Relaxed structures: Ba2ZnTeO6

Biaxial strain was applied to Ba2ZnTeO6 in the (001) plane. Positive strain is tensile. Indices refer to the conventional cell of the ordered crystal (Fm-3m). The atoms and the rest of the lattice relaxed, so that the only stress is the imposed one.

Ba2ZnTeO6 (Fm-3m), -2% biaxial strain in the (001) plane, relaxed in PBEsol (VASP):
{"group": "I4/mmm", "cell": {"a": 5.642, "c": 8.356}, "sites": [["Ba", "4d", 0, 0.5, 0.25], ["O", "4e", 0, 0, 0.2668], ["O", "8h", 0.2434, 0.2434, 0.5], ["Te", "2b", 0, 0, 0.5], ["Zn", "2a", 0, 0, 0]]}

Ba2ZnTeO6 (Fm-3m), -1% biaxial strain in the (001) plane, relaxed in PBEsol (VASP):
{"group": "I4/mmm", "cell": {"a": 5.7, "c": 8.246}, "sites": [["Ba", "4d", 0, 0.5, 0.25], ["O", "4e", 0, 0, 0.2635], ["O", "8h", 0.2417, 0.2417, 0.5], ["Te", "2b", 0, 0, 0.5], ["Zn", "2a", 0, 0, 0]]}

Ba2ZnTeO6 (Fm-3m), +1% biaxial strain in the (001) plane, relaxed in PBEsol (VASP):
{"group": "I4/mmm", "cell": {"a": 5.815, "c": 8.046}, "sites": [["Ba", "4d", 0, 0.5, 0.25], ["O", "4e", 0, 0, 0.257], ["O", "8h", 0.2376, 0.2376, 0.5], ["Te", "2b", 0, 0, 0.5], ["Zn", "2a", 0, 0, 0]]}

Ba2ZnTeO6 (Fm-3m), +2% biaxial strain in the (001) plane, relaxed in PBEsol (VASP):
{"group": "I4/mmm", "cell": {"a": 5.873, "c": 7.961}, "sites": [["Ba", "4d", 0, 0.5, 0.25], ["O", "4e", 0, 0, 0.254], ["O", "8h", 0.2354, 0.2354, 0.5], ["Te", "2b", 0, 0, 0.5], ["Zn", "2a", 0, 0, 0]]}

Ba2ZnTeO6 (Fm-3m), +2% biaxial strain in the (001) plane, other dimensions held, relaxed in PBEsol (VASP):
{"group": "I4/mmm", "cell": {"a": 5.873, "c": 8.142}, "sites": [["Ba", "4d", 0, 0.5, 0.25], ["O", "4e", 0, 0, 0.2581], ["O", "8h", 0.2364, 0.2364, 0.5], ["Te", "2b", 0, 0, 0.5], ["Zn", "2a", 0, 0, 0]]}
